Relaxed structures: BaSrPd2Zn2

In BaSrPd2Zn2, a fraction x of the Sr atoms was replaced by Eu. Every composition used one cell of 12 atoms with 2 of these sites, and the atoms and the lattice relaxed.

BaSrPd2Zn2 (C2/m), relaxed in PBEsol (VASP):
{"group": "C2/m", "cell": {"a": 7.655, "b": 4.39, "c": 8.676, "beta": 90.02}, "sites": [["Ba", "2a", 0, 0, 0], ["Pd", "4i", 0.1656, 0.5, 0.2612], ["Sr", "2c", 0, 0, 0.5], ["Zn", "4i", 0.1666, 0.5, 0.7351]]}
